Relaxed structures: MnNbBr6

The amount of S in MnNbBr6 was varied, by putting it in place of one Br atom in cells of 24 and 8 atoms. In each cell the atoms and the lattice relaxed.

MnNbBr6 (P-31m), spin-polarized, relaxed in r2SCAN+rVV10 (VASP):
{"group": "P-31m", "cell": {"a": 6.587, "c": 6.23}, "sites": [["Br", "6k", 0, 0.3202, 0.2406], ["Mn", "1b", 0, 0, 0.5], ["Nb", "1a", 0, 0, 0]]}

MnNbBr6 (P-31m), spin-polarized, relaxed in vdW-DF-C09 (SIESTA):
{"group": "P-31m", "cell": {"a": 6.43, "c": 6.034}, "sites": [["Br", "6k", 0, 0.3283, 0.243], ["Mn", "1b", 0, 0, 0.5], ["Nb", "1a", 0, 0, 0]]}

S substituting for Br in MnNbBr6 (P-31m), 5.56% S, spin-polarized, relaxed in rev-vdW-DF2 (VASP):
24
Lattice="6.5266 -0.0521 6.1015 -3.3084 5.6262 6.1015 -3.2876 -5.6943 6.1823" pbc="T T T"
Nb 0.011 0.02 0.096
Mn 0.04 0.07 2.992
Br 1.003 -1.881 4.613
Br -2.13 -0.072 4.613
S 0.967 1.675 4.574
Br -2.243 -3.885 4.737
Br 4.46 -0.041 4.654
Br -2.266 3.842 4.654
Nb 0.079 0.138 5.904
Br -1.061 -1.838 7.608
Br 2.047 -0.037 7.593
Br -1.055 1.754 7.593
Mn -0.097 -0.168 9.224
Br 0.997 -1.934 10.833
Br -2.173 -0.104 10.833
Br 0.983 1.703 10.778
Nb -0.056 -0.097 12.298
Br 2.171 3.761 13.723
Br 2.184 -3.881 13.793
Br -1.118 -1.937 13.763
Br 2.073 -0.08 13.757
Br -4.453 -0.049 13.793
Br -1.106 1.755 13.757
Mn -0.056 -0.097 15.251

S substituting for Br in MnNbBr6 (P-31m), 5.56% S, spin-polarized, relaxed in vdW-DF-C09 (SIESTA):
24
Lattice="6.3876 -0.0493 6.0187 -3.2365 5.5072 6.0187 -3.2122 -5.5638 6.0912" pbc="T T T"
Nb 0.008 0.014 0.085
Mn 0.042 0.073 2.974
Br 1.007 -1.871 4.54
Br -2.123 -0.063 4.54
S 0.978 1.693 4.502
Br 4.313 -0.047 4.58
Br -2.197 3.712 4.58
Br -2.17 -3.758 4.65
Nb 0.081 0.14 5.832
Br -1.051 -1.82 7.506
Br 2.053 -0.033 7.501
Br -1.055 1.762 7.501
Mn -0.083 -0.143 9.105
Br 0.99 1.715 10.614
Br 0.997 -1.928 10.668
Br -2.168 -0.101 10.668
Nb -0.051 -0.089 12.122
Br 2.121 -3.758 13.603
Br -1.111 -1.924 13.577
Br 2.076 -0.069 13.566
Br -4.315 -0.042 13.603
Br -1.098 1.763 13.566
Br 2.106 3.647 13.55
Mn -0.051 -0.089 15.048

S substituting for Br in MnNbBr6 (P-31m), 16.7% S, spin-polarized, relaxed in rev-vdW-DF2 (VASP):
8
Lattice="0.0875 0.1515 -6.2209 -3.2215 -5.5799 0.1987 -6.4934 0.0291 0.0994" pbc="T T T"
Br -0.944 -1.635 -4.683
Br -4.161 -3.625 -4.491
Br -7.552 -5.387 -4.391
Mn 0.036 0.063 -3.136
Br -2.098 -0.047 -1.446
S -2.251 -3.898 -1.337
Br -5.486 -1.811 -1.347
Nb -3.112 -5.39 0.052

S substituting for Br in MnNbBr6 (P-31m), 16.7% S, spin-polarized, relaxed in r2SCAN+rVV10 (VASP):
8
Lattice="0.0855 0.148 -6.3198 -3.2533 -5.6349 0.1959 -6.4968 -0.0057 0.098" pbc="T T T"
Br -0.96 -1.663 -4.808
Br -4.189 -3.694 -4.568
Br -7.601 -5.481 -4.47
Mn -0.005 -0.009 -3.195
Br -2.083 -0.023 -1.457
Br -5.475 -1.821 -1.359
S -2.271 -3.934 -1.333
Nb -3.123 -5.409 0.051

S substituting for Br in MnNbBr6 (P-31m), 16.7% S, spin-polarized, relaxed in vdW-DF-C09 (SIESTA):
8
Lattice="0.0375 0.065 -5.9855 -3.1366 -5.4328 0.0925 -6.3781 0.0605 0.0463" pbc="T T T"
Br -0.969 -1.678 -4.455
Br -7.378 -5.286 -4.363
Br -4.13 -3.539 -4.409
Mn -3.117 -5.399 -2.867
S -2.17 -3.759 -1.454
Br -5.387 -1.806 -1.385
Br -2.112 -0.075 -1.432
Nb -3.045 -5.273 -0.028
